Orthorhombic AgY2Zn8In from first principles

AgY2Zn8In was built from LiY2Zn8In (Pmm2; itself made from LiYGa4 by substitution) by replacing Li by Ag.

Method
We optimised the atoms and lattice with plane-wave PBE in VASP, keeping the symmetry. For comparison we relaxed it with the machine-learned potential PET-MAD-S 1.6.

Computing times, on virtual CPUs of a shared server
Method | k-points | One run
PBE (VASP) | 7×5×4 | 2.6 min on 8 CPUs
r2SCAN (VASP) | 7×5×4 | 7.6 min on 16 CPUs
PET-MAD-S 1.6 | n/a | under 1 s on 1 CPU
One run is the wall time to compute the 12-atom cell from scratch, at fixed geometry with those k-points, plus any analysis of its bands, orbitals and charges, which differs between methods.

The density of states is a broadened average over interpolated bands, and can be 20% or more from the value at the Fermi level itself.

Structure
The crystal is orthorhombic (Pmmm). Its primitive cell in fractional coordinates:
a, b, c = 4.39, 6.642, 7.668 Å; α, β, γ = 90°, 90°, 90°
Ag 0 0.5 0
Zn 0.5 0.2738 0.163
Zn 0 0.7352 0.3298
Zn 0.5 0.7262 0.163
Zn 0 0.2648 0.3298
Zn 0 0.2648 0.6702
Zn 0.5 0.7262 0.837
Zn 0 0.7352 0.6702
Zn 0.5 0.2738 0.837
Y 0 0 0
Y 0.5 0 0.5
In 0.5 0.5 0.5

Properties
Property | PBE | PET-MAD-S 1.6
Formation energy (eV/atom) | −0.255 | −0.338
Volume per atom (Å³) | 18.63 | 17.84
Bulk modulus (GPa) | n/a | 79
Density of states within 0.4 eV of E_F (states/eV per atom) | 0.45 | n/a

It has no band gap in PBE, and the states at the Fermi level are mainly Y d and Zn p.

Stability
At 0 K, PET-MAD-S 1.6 finds no imaginary vibration in a supercell of 48 atoms.